Relaxed structures: Ti2IrPtSi4

The amount of Sc in Ti2IrPtSi4 was varied, by putting it in place of one Ti atom (site 2 of 2) in cells of 32 and 16 atoms. In each cell the atoms and the lattice relaxed.

Ti2IrPtSi4 (Pm), relaxed in r2SCAN (VASP):
{"group": "Pm", "cell": {"a": 4.645, "b": 3.827, "c": 6.493, "beta": 91.11}, "sites": [["Ir", "1b", 0.1068, 0.5, 0.8161], ["Pt", "1b", 0.393, 0.5, 0.3181], ["Si", "1a", 0.1594, 0, 0.5564], ["Si", "1a", 0.3322, 0, 0.0352], ["Si", "1b", 0.6311, 0.5, 0.9556], ["Si", "1b", 0.8755, 0.5, 0.4603], ["Ti", "1a", 0.6416, 0, 0.6795], ["Ti", "1a", 0.8604, 0, 0.1788]]}

Sc substituting for Ti (site 2 of 2) in Ti2IrPtSi4 (Pm), 12.5% Sc, relaxed in PBE (VASP):
32
Lattice="0 -4.5756 6.5611 0 4.7899 6.5294 -7.7253 -4.6828 0.0159" pbc="T T T"
Ir -5.803 -4.147 1.215
Ti -3.847 -1.64 2.102
Si -3.887 -3.881 2.923
Si 0 0.81 2.904
Si -1.925 -0.535 3.539
Si -5.8 -5.218 3.555
Pt -5.792 -2.767 4.474
Pt -1.908 -2.777 4.477
Pt -1.933 1.916 4.459
Ti -3.852 -5.268 5.383
Ti -3.874 -0.585 5.367
Ti 0 -0.552 5.363
Si -3.849 -3.033 6.307
Si -3.876 1.65 6.292
Si 0 -2.958 6.376
Si 0 1.607 6.436
Si -1.949 -1.606 6.84
Si -1.953 3.052 6.846
Si -5.777 -6.289 6.856
Si -5.772 -1.631 6.862
Ir -1.964 0.614 7.742
Ir -5.762 -4.068 7.758
Ir -1.922 -4.04 7.76
Ti -3.879 -1.532 8.647
Ti 0 -1.52 8.649
Ti 0 3.164 8.631
Si 0 0.904 9.4
Si -3.838 -3.773 9.468
Si -1.96 -0.416 10.044
Si -5.766 -5.098 10.06
Pt -5.818 -2.67 11.022
Sc 0 -0.476 11.883

Sc substituting for Ti (site 2 of 2) in Ti2IrPtSi4 (Pm), 25% Sc, relaxed in PBE (VASP):
16
Lattice="-3.8863 -4.6831 0.0335 -3.8863 4.6831 -0.0335 3.8863 -0.082 -6.583" pbc="T T T"
Si -1.939 -1.831 -6.261
Si 1.939 -1.831 -6.261
Ir -1.966 0.42 -5.38
Ir 1.966 0.42 -5.38
Ti 0 -1.72 -4.467
Ti 0 2.968 -4.495
Si 0 0.702 -3.717
Si -3.886 0.735 -3.645
Si -1.968 -0.607 -3.063
Si -1.918 4.076 -3.097
Pt -1.981 -2.848 -2.073
Pt -1.905 1.835 -2.107
Ti -3.886 -0.666 -1.195
Sc 0 -0.71 -1.222
Si -3.886 -3.081 -0.195
Si -3.886 1.482 -0.107

Sc substituting for Ti (site 2 of 2) in Ti2IrPtSi4 (Pm), 25% Sc, relaxed in r2SCAN (VASP):
16
Lattice="-3.8692 -4.6477 0.0367 -3.8692 4.6477 -0.0367 3.8692 -0.0769 -6.5758" pbc="T T T"
Si -1.931 -1.831 -6.255
Si 1.931 -1.831 -6.255
Ir -1.958 0.407 -5.376
Ir 1.958 0.407 -5.376
Ti 0 -1.708 -4.459
Ti 0 2.948 -4.484
Si 0 0.7 -3.717
Si -3.869 0.734 -3.642
Si -1.961 -0.582 -3.064
Si -1.908 4.066 -3.101
Pt -1.983 -2.806 -2.069
Pt -1.886 1.842 -2.106
Sc 0 -0.717 -1.23
Ti -3.869 -0.647 -1.194
Si -3.869 -3.059 -0.201
Si -3.869 1.463 -0.079
